Relaxed structures: InGaAlSb3

Films of InGaAlSb3 were cut with (010) or (110) faces. Each has the bulk's composition, and bare surfaces. Indices refer to the conventional cell of the ordered crystal (Amm2). The in-plane lattice was held at the bulk's, and all atoms relaxed.

The (010) surface of InGaAlSb3 (Amm2), 8.7 Å film, relaxed in PBEsol:
36
Lattice="6.1273 0 0 0 16.3918 0 0 0 18.7796" pbc="T T F"
Sb 5.814 0 6.127
Sb 0.285 8.196 6.18
In 2.823 0 6.446
Sb 3.966 5.305 6.536
In 3.194 8.196 6.509
Sb 3.966 11.087 6.536
Sb 2.174 3.028 6.55
Sb 2.174 13.363 6.55
Ga 5.355 2.662 6.653
Al 0.625 5.466 6.749
Al 0.625 10.925 6.749
Ga 5.355 13.73 6.653
Sb 2.243 0 9.39
In 5.381 0 9.39
Ga 2.362 2.759 9.39
Sb 5.149 2.926 9.39
Sb 1.198 5.382 9.39
Al 3.973 5.446 9.39
In 0.697 8.196 9.39
Sb 3.894 8.196 9.39
Al 3.973 10.945 9.39
Sb 1.198 11.009 9.39
Sb 5.149 13.466 9.39
Ga 2.362 13.633 9.39
Al 0.625 5.466 12.031
Al 0.625 10.925 12.031
Ga 5.355 2.662 12.126
Ga 5.355 13.73 12.126
Sb 2.174 3.028 12.229
Sb 3.966 5.305 12.244
Sb 3.966 11.087 12.244
Sb 2.174 13.363 12.229
In 2.823 0 12.333
In 3.194 8.196 12.27
Sb 0.285 8.196 12.599
Sb 5.814 0 12.653

The (110) surface of InGaAlSb3 (Amm2), 8.2 Å film, relaxed in PBEsol:
36
Lattice="17.3811 0 0 0 6.1273 0 0 0 20.3741" pbc="T T F"
Ga 13.039 5.346 6.049
Sb 5.056 0.767 6.227
Sb 8.323 3.37 6.709
In 7.607 6.05 7.137
Sb 15.328 0.751 7.159
In 15.042 3.757 7.317
Sb 12.48 1.703 7.536
Al 5.965 2.66 7.807
Sb 1.585 2.107 7.917
Al 3.574 0.329 8.392
Al 9.946 3.36 8.804
Sb 12.133 5.013 8.801
Ga 0.526 5.351 8.797
Sb 3.738 3.824 8.885
Sb 9.567 0.679 9.258
Ga 13.191 1.989 10.113
In 15.459 0.388 10.187
Sb 6.768 1.506 10.187
Sb 15.459 3.578 10.187
In 6.768 4.578 10.187
Ga 0.345 1.989 10.261
Sb 3.97 0.679 11.116
Sb 9.799 3.824 11.489
Al 3.591 3.36 11.571
Sb 1.404 5.013 11.573
Ga 13.011 5.351 11.577
Al 9.963 0.329 11.982
Sb 11.952 2.107 12.457
Al 7.572 2.66 12.567
Sb 1.057 1.703 12.838
In 15.876 3.757 13.057
Sb 15.59 0.751 13.215
In 5.93 6.05 13.238
Sb 5.213 3.37 13.665
Sb 8.481 0.767 14.147
Ga 0.498 5.346 14.325
